Relaxed structures: Au3Zn2Al

Hydrostatic pressure was applied to Au3Zn2Al. The atoms and the lattice relaxed at each pressure.

Au3Zn2Al (Cmmm), relaxed in PBEsol:
{"group": "Cmmm", "cell": {"a": 4.428, "b": 13.294, "c": 3.158}, "sites": [["Al", "2c", 0, 0.5, 0.5], ["Au", "2a", 0, 0, 0], ["Au", "4i", 0, 0.3374, 0], ["Zn", "4j", 0, 0.1704, 0.5]]}

Au3Zn2Al (Cmmm), relaxed in r2SCAN+SOC:
{"group": "Cmmm", "cell": {"a": 4.477, "b": 13.446, "c": 3.117}, "sites": [["Al", "2c", 0, 0.5, 0.5], ["Au", "2a", 0, 0, 0], ["Au", "4i", 0, 0.3381, 0], ["Zn", "4j", 0, 0.1708, 0.5]]}

Au3Zn2Al (Cmmm), relaxed in HSE06:
{"group": "Cmmm", "cell": {"a": 4.428, "b": 13.345, "c": 3.24}, "sites": [["Al", "2c", 0, 0.5, 0.5], ["Au", "2a", 0, 0, 0], ["Au", "4i", 0, 0.3391, 0], ["Zn", "4j", 0, 0.1707, 0.5]]}

Au3Zn2Al (Cmmm), at 2.5 GPa, relaxed in r2SCAN:
{"group": "Cmmm", "cell": {"a": 4.466, "b": 13.412, "c": 3.098}, "sites": [["Al", "2c", 0, 0.5, 0.5], ["Au", "2a", 0, 0, 0], ["Au", "4i", 0, 0.3374, 0], ["Zn", "4j", 0, 0.1703, 0.5]]}

Au3Zn2Al (Cmmm), at 2.5 GPa, relaxed in PBEsol:
{"group": "Cmmm", "cell": {"a": 4.432, "b": 13.303, "c": 3.1}, "sites": [["Al", "2c", 0, 0.5, 0.5], ["Au", "2a", 0, 0, 0], ["Au", "4i", 0, 0.337, 0], ["Zn", "4j", 0, 0.1701, 0.5]]}

Au3Zn2Al (Cmmm), at 2.5 GPa, relaxed in r2SCAN+SOC:
{"group": "Cmmm", "cell": {"a": 4.45, "b": 13.358, "c": 3.102}, "sites": [["Al", "2c", 0, 0.5, 0.5], ["Au", "2a", 0, 0, 0], ["Au", "4i", 0, 0.3377, 0], ["Zn", "4j", 0, 0.1704, 0.5]]}

Au3Zn2Al (Cmmm), at 2.5 GPa, relaxed in HSE06:
{"group": "Cmmm", "cell": {"a": 4.399, "b": 13.253, "c": 3.221}, "sites": [["Al", "2c", 0, 0.5, 0.5], ["Au", "2a", 0, 0, 0], ["Au", "4i", 0, 0.3385, 0], ["Zn", "4j", 0, 0.1704, 0.5]]}

Au3Zn2Al (Cmmm), at 5 GPa, relaxed in r2SCAN:
{"group": "Cmmm", "cell": {"a": 4.441, "b": 13.328, "c": 3.086}, "sites": [["Al", "2c", 0, 0.5, 0.5], ["Au", "2a", 0, 0, 0], ["Au", "4i", 0, 0.3371, 0], ["Zn", "4j", 0, 0.1701, 0.5]]}

Au3Zn2Al (Cmmm), at 5 GPa, relaxed in PBEsol:
{"group": "Cmmm", "cell": {"a": 4.406, "b": 13.22, "c": 3.089}, "sites": [["Al", "2c", 0, 0.5, 0.5], ["Au", "2a", 0, 0, 0], ["Au", "4i", 0, 0.3368, 0], ["Zn", "4j", 0, 0.1699, 0.5]]}

Au3Zn2Al (Cmmm), at 5 GPa, relaxed in r2SCAN+SOC:
{"group": "Cmmm", "cell": {"a": 4.426, "b": 13.28, "c": 3.089}, "sites": [["Al", "2c", 0, 0.5, 0.5], ["Au", "2a", 0, 0, 0], ["Au", "4i", 0, 0.3374, 0], ["Zn", "4j", 0, 0.1702, 0.5]]}

Au3Zn2Al (Cmmm), at 5 GPa, relaxed in HSE06:
{"group": "Cmmm", "cell": {"a": 4.374, "b": 13.172, "c": 3.204}, "sites": [["Al", "2c", 0, 0.5, 0.5], ["Au", "2a", 0, 0, 0], ["Au", "4i", 0, 0.3381, 0], ["Zn", "4j", 0, 0.1702, 0.5]]}

Au3Zn2Al (Cmmm), at 7.5 GPa, relaxed in r2SCAN:
{"group": "Cmmm", "cell": {"a": 4.417, "b": 13.251, "c": 3.074}, "sites": [["Al", "2c", 0, 0.5, 0.5], ["Au", "2a", 0, 0, 0], ["Au", "4i", 0, 0.3368, 0], ["Zn", "4j", 0, 0.1699, 0.5]]}

Au3Zn2Al (Cmmm), at 7.5 GPa, relaxed in PBEsol:
{"group": "Cmmm", "cell": {"a": 4.384, "b": 13.146, "c": 3.078}, "sites": [["Al", "2c", 0, 0.5, 0.5], ["Au", "2a", 0, 0, 0], ["Au", "4i", 0, 0.3366, 0], ["Zn", "4j", 0, 0.1696, 0.5]]}

Au3Zn2Al (Cmmm), at 7.5 GPa, relaxed in r2SCAN+SOC:
{"group": "Cmmm", "cell": {"a": 4.403, "b": 13.21, "c": 3.076}, "sites": [["Al", "2c", 0, 0.5, 0.5], ["Au", "2a", 0, 0, 0], ["Au", "4i", 0, 0.3372, 0], ["Zn", "4j", 0, 0.17, 0.5]]}

Au3Zn2Al (Cmmm), at 7.5 GPa, relaxed in HSE06:
{"group": "Cmmm", "cell": {"a": 4.351, "b": 13.1, "c": 3.188}, "sites": [["Al", "2c", 0, 0.5, 0.5], ["Au", "2a", 0, 0, 0], ["Au", "4i", 0, 0.3378, 0], ["Zn", "4j", 0, 0.1699, 0.5]]}

Au3Zn2Al (Cmmm), at 10 GPa, relaxed in r2SCAN:
{"group": "Cmmm", "cell": {"a": 4.396, "b": 13.183, "c": 3.062}, "sites": [["Al", "2c", 0, 0.5, 0.5], ["Au", "2a", 0, 0, 0], ["Au", "4i", 0, 0.3367, 0], ["Zn", "4j", 0, 0.1697, 0.5]]}

Au3Zn2Al (Cmmm), at 10 GPa, relaxed in PBEsol:
{"group": "Cmmm", "cell": {"a": 4.365, "b": 13.084, "c": 3.065}, "sites": [["Al", "2c", 0, 0.5, 0.5], ["Au", "2a", 0, 0, 0], ["Au", "4i", 0, 0.3364, 0], ["Zn", "4j", 0, 0.1695, 0.5]]}

Au3Zn2Al (Cmmm), at 10 GPa, relaxed in r2SCAN+SOC:
{"group": "Cmmm", "cell": {"a": 4.382, "b": 13.143, "c": 3.065}, "sites": [["Al", "2c", 0, 0.5, 0.5], ["Au", "2a", 0, 0, 0], ["Au", "4i", 0, 0.337, 0], ["Zn", "4j", 0, 0.1698, 0.5]]}

Au3Zn2Al (Cmmm), at 10 GPa, relaxed in HSE06:
{"group": "Cmmm", "cell": {"a": 4.33, "b": 13.035, "c": 3.173}, "sites": [["Al", "2c", 0, 0.5, 0.5], ["Au", "2a", 0, 0, 0], ["Au", "4i", 0, 0.3376, 0], ["Zn", "4j", 0, 0.1698, 0.5]]}
